ZrSnS2Te2 (Cm)

ZrSnS2Te2 was modelled from TiSnS2Se2 (Cm; itself made from SnSe2 by substitution) by replacing Ti by Zr, then replacing Se by Te.

How was it computed?
The geometry is from r2SCAN+D3(BJ) (our DFT code, 500 eV cutoff) under symmetry constraints. Single-point runs followed with the hybrid HSE06+D3(BJ) (our DFT code) and the hybrid HISS+SOC (our DFT code). Values from rVV10 (our DFT code) follow a separate relaxation.

Computing times, on virtual CPUs of a shared AMD EPYC server
Method | k-points | One run
r2SCAN+D3(BJ) (our DFT code) | 10×6×10 | 3.7 min on 1 CPU
r2SCAN+D3(BJ) (VASP) | 10×6×10 | not given
rVV10 (our DFT code) | 10×6×10 | 2.1 min on 1 CPU
HSE06+D3(BJ) (our DFT code) | 10×6×10 | 92 s on 12 CPUs
HISS+SOC (our DFT code) | 10×6×10 | 7.5 min on 16 CPUs
One run is the wall time to compute the 6-atom cell from scratch, at fixed geometry with those k-points, plus any analysis of its bands, orbitals and charges, which differs between methods.

The formation energy's elemental references include the S8 molecule. HSE06+D3(BJ) tends to make a metal's bands too wide and its moments too large, so a GGA is often nearer to measurement. HISS+SOC tends to make a metal's bands too wide and its moments too large, so a GGA is often nearer to measurement. HISS is a doubly range-separated hybrid on PBE, with exact exchange only at middle range. The density of states is a broadened average over interpolated bands, and can be 20% or more from the value at the Fermi level itself.

Where are the atoms?
The crystal is monoclinic (Cm). Its primitive cell in extended XYZ format, in Å:
6
Lattice="-3.7957 0 0 0 -3.3559 -5.9708 1.8979 -3.9817 6.0522" pbc="T T T"
S 0 -5.535 0.347
S -1.898 -3.706 3.366
Zr 0 -5.274 2.853
Te -1.898 -2.192 -0.379
Te 0 -3.593 -3.036
Sn 0 -3.391 -5.893

What does the calculation predict?
Method | Formation energy (eV/atom) | Volume per atom (Å³) | Density of states within 0.4 eV of E_F (states/eV per atom)
r2SCAN+D3(BJ) | −0.862 | 27.89 | 0.26
HSE06+D3(BJ) | n/a | n/a | 0.22
rVV10 | −0.750 | 28.83 | 0.36
HISS+SOC | n/a | n/a | 0.20

It has no band gap in r2SCAN+D3(BJ). It has none in HSE06+D3(BJ) or HISS+SOC either.